Relaxed structures: Al4GaP4Sb

Biaxial strain was applied to Al4GaP4Sb in the (001) plane. Positive strain is tensile. Indices refer to the conventional cell of the ordered crystal (Cm). The atoms and the rest of the lattice relaxed, so that the only stress is the imposed one.

Al4GaP4Sb (Cm), -1.5% biaxial strain in the (001) plane, relaxed in PBE (VASP):
{"group": "Cm", "cell": {"a": 20.462, "b": 3.932, "c": 5.701, "beta": 105.61}, "sites": [["Al", "2a", 0.1104, 0, 0.1223], ["Al", "2a", 0.1997, 0.5, 0.7099], ["Al", "2a", 0.3892, 0.5, 0.9003], ["Al", "2a", 0.4997, 0, 0.454], ["Ga", "2a", 0.3, 0, 0.31], ["P", "2a", 0.1054, 0.5, 0.3549], ["P", "2a", 0.2045, 0, 0.9555], ["P", "2a", 0.2956, 0.5, 0.5483], ["P", "2a", 0.3951, 0, 0.1429], ["Sb", "2a", 0.0003, 0, 0.7519]]}

Al4GaP4Sb (Cm), -3% biaxial strain in the (001) plane, relaxed in PBE (VASP):
{"group": "Cm", "cell": {"a": 20.15, "b": 3.872, "c": 5.771, "beta": 105.48}, "sites": [["Al", "2a", 0.1102, 0, 0.122], ["Al", "2a", 0.1993, 0.5, 0.7101], ["Al", "2a", 0.389, 0.5, 0.8996], ["Al", "2a", 0.4994, 0, 0.4534], ["Ga", "2a", 0.2999, 0, 0.3102], ["P", "2a", 0.1058, 0.5, 0.3555], ["P", "2a", 0.2048, 0, 0.9562], ["P", "2a", 0.2958, 0.5, 0.5484], ["P", "2a", 0.3952, 0, 0.1428], ["Sb", "2a", 0.0007, 0, 0.7518]]}

Al4GaP4Sb (Cm), -4.5% biaxial strain in the (001) plane, relaxed in PBE (VASP):
{"group": "Cm", "cell": {"a": 19.839, "b": 3.812, "c": 5.84, "beta": 105.31}, "sites": [["Al", "2a", 0.11, 0, 0.1219], ["Al", "2a", 0.1989, 0.5, 0.7102], ["Al", "2a", 0.3886, 0.5, 0.8988], ["Al", "2a", 0.499, 0, 0.4528], ["Ga", "2a", 0.2998, 0, 0.3103], ["P", "2a", 0.1061, 0.5, 0.3561], ["P", "2a", 0.2052, 0, 0.9569], ["P", "2a", 0.2959, 0.5, 0.5485], ["P", "2a", 0.3953, 0, 0.1426], ["Sb", "2a", 0.0011, 0, 0.752]]}

Al4GaP4Sb (Cm), -4.5% biaxial strain in the (001) plane, other dimensions held, relaxed in PBE (VASP):
{"group": "Cm", "cell": {"a": 19.839, "b": 3.812, "c": 5.612, "beta": 105.03}, "sites": [["Al", "2a", 0.1106, 0, 0.1222], ["Al", "2a", 0.1989, 0.5, 0.7108], ["Al", "2a", 0.3884, 0.5, 0.8985], ["Al", "2a", 0.4991, 0, 0.4509], ["Ga", "2a", 0.3, 0, 0.3114], ["P", "2a", 0.106, 0.5, 0.3561], ["P", "2a", 0.2056, 0, 0.9568], ["P", "2a", 0.2954, 0.5, 0.5474], ["P", "2a", 0.3951, 0, 0.1424], ["Sb", "2a", 0.0009, 0, 0.7536]]}
